Crystal record: TaNbN2 (P-6m2)

The starting structure is that of NbN (P6_3/mmc), with half of the Nb replaced by Ta in one ordered arrangement.

Method
Structure relaxed by PBEsol in a DFT program. Relaxed separately: the machine-learned potential PET-OMat-S.

Computing times, on virtual CPUs of a shared Intel Xeon (Granite Rapids) server
Method | k-points | One run
PBEsol | 14×14×6 | 29 s on 1 CPU
r2SCAN+SOC | 14×14×6 | 2 min on 1 CPU
PET-OMat-S | n/a | under 1 s on 1 CPU
One run is the wall time to compute the 4-atom cell from scratch, at fixed geometry with those k-points, plus any analysis of its bands, orbitals and charges, which differs between methods.

The density of states is a broadened average over interpolated bands, and can be 20% or more from the value at the Fermi level itself. The Fermi velocity is from interpolated bands, which at times puts it 10 to 20% too low.

Structure
Hexagonal, P-6m2 (No. 187), with a = 2.951 Å, c = 5.537 Å
N 2g (0, 0, 0.248)
Nb 1f (2/3, 1/3, 1/2)
Ta 1c (1/3, 2/3, 0)

Properties
Formation energy (eV/atom): PBEsol gives −1.286, PET-OMat-S gives −1.090
Volume per atom (Å³): PBEsol gives 10.44, PET-OMat-S gives 10.84
Bulk modulus (GPa): PBEsol gives 353, PET-OMat-S gives 338
Density of states at E_F (states/eV per atom): PBEsol gives 0.19
Shear modulus (GPa): PBEsol gives 223, PET-OMat-S gives 178
Debye temperature from elasticity (K): PBEsol gives 651, PET-OMat-S gives 588
Highest phonon at Γ (cm⁻¹): PBEsol gives 664, PET-OMat-S gives 635
Mean Fermi velocity (10⁵ m/s): PBEsol gives 4.6

It has no band gap in PBEsol, and the states at the Fermi level are mainly Nb d and Ta d.

Stability
At 0 K, PBEsol finds no imaginary vibration at the zone centre.